Relaxed structures: BaAu2

Films of BaAu2 with (110) faces were cut to different thicknesses. Each has the bulk's composition, and bare surfaces. The in-plane lattice was held at the bulk's, and all atoms relaxed.

BaAu2 (I41/amd), relaxed in r2SCAN:
{"group": "I4_1/amd", "origin": 2, "cell": {"a": 4.499, "c": 17.253}, "sites": [["Au", "8e", 0, 0.25, 0.2959], ["Ba", "4a", 0, 0.25, 0.875]]}

BaAu2 (I41/amd), relaxed in PBEsol:
{"group": "I4_1/amd", "origin": 2, "cell": {"a": 4.439, "c": 17.041}, "sites": [["Au", "8e", 0, 0.25, 0.2959], ["Ba", "4a", 0, 0.25, 0.875]]}

The (110) surface of BaAu2 (I41/amd), 4.7 Å film, relaxed in r2SCAN:
9
Lattice="6.3626 0 0 -3.1813 8.626 0 0 0 16.1385" pbc="T T F"
Ba -1.591 4.313 6.576
Au 1.34 2.924 6.699
Au 1.841 5.702 6.699
Ba 0 0 8.069
Au 3.181 1.379 8.069
Au 0 7.247 8.069
Au 5.022 2.924 9.44
Au -1.841 5.702 9.44
Ba 1.591 4.313 9.563

The (110) surface of BaAu2 (I41/amd), 4.7 Å film, relaxed in PBEsol:
9
Lattice="6.2772 0 0 -3.1386 8.5208 0 0 0 16.1385" pbc="T T F"
Ba -1.569 4.26 6.579
Au 1.33 2.898 6.749
Au 1.809 5.623 6.749
Ba 0 0 8.069
Au 3.139 1.355 8.069
Au 0 7.166 8.069
Au 4.948 2.898 9.39
Au -1.809 5.623 9.39
Ba 1.569 4.26 9.56

The (110) surface of BaAu2 (I41/amd), 6.3 Å film, relaxed in r2SCAN:
12
Lattice="6.3626 0 0 -3.1813 8.626 0 0 0 17.7078" pbc="T T F"
Au 1.347 2.941 6.717
Ba -1.591 4.313 6.683
Au 1.835 5.685 6.717
Ba 0 0 7.99
Au 3.162 1.367 8.06
Au 0.019 7.259 8.06
Au 4.791 2.946 9.648
Au -1.61 5.68 9.648
Ba 1.591 4.313 9.718
Ba 3.181 0 11.025
Au 0.244 1.372 10.99
Au 2.937 7.254 10.99

The (110) surface of BaAu2 (I41/amd), 6.3 Å film, relaxed in PBEsol:
12
Lattice="6.2772 0 0 -3.1386 8.5208 0 0 0 17.7078" pbc="T T F"
Ba -1.569 4.26 6.71
Au 1.332 2.911 6.755
Au 1.807 5.61 6.755
Ba 0 0 8.006
Au 3.107 1.35 8.083
Au 0.032 7.171 8.083
Au 4.74 2.91 9.624
Au -1.601 5.61 9.624
Ba 1.569 4.26 9.701
Ba 3.139 0 10.998
Au 0.237 1.349 10.953
Au 2.901 7.172 10.953

The (110) surface of BaAu2 (I41/amd), 7.8 Å film, relaxed in r2SCAN:
15
Lattice="6.3626 0 0 -3.1813 8.626 0 0 0 19.2771" pbc="T T F"
Ba -1.591 4.313 6.626
Au 1.33 2.918 6.679
Au 1.851 5.708 6.679
Au 3.183 1.364 8.025
Au -0.001 7.263 8.025
Ba 0 0 8.101
Au 4.772 2.937 9.639
Ba 1.591 4.313 9.639
Au -1.591 5.689 9.639
Ba 3.181 0 11.176
Au -0.001 1.364 11.252
Au 3.183 7.263 11.252
Au 1.851 2.918 12.598
Au 1.33 5.708 12.598
Ba -1.591 4.313 12.651

The (110) surface of BaAu2 (I41/amd), 7.8 Å film, relaxed in PBEsol:
15
Lattice="6.2772 0 0 -3.1386 8.5208 0 0 0 19.2771" pbc="T T F"
Au 1.322 2.894 6.726
Ba -1.569 4.26 6.668
Au 1.817 5.627 6.726
Au 3.133 1.346 8.046
Au 0.006 7.175 8.046
Ba 0 0 8.133
Au 4.708 2.9 9.639
Ba 1.569 4.26 9.639
Au -1.569 5.621 9.639
Ba 3.139 0 11.144
Au 0.006 1.346 11.231
Au 3.133 7.175 11.231
Au 1.817 2.894 12.551
Ba -1.569 4.26 12.61
Au 1.322 5.627 12.551
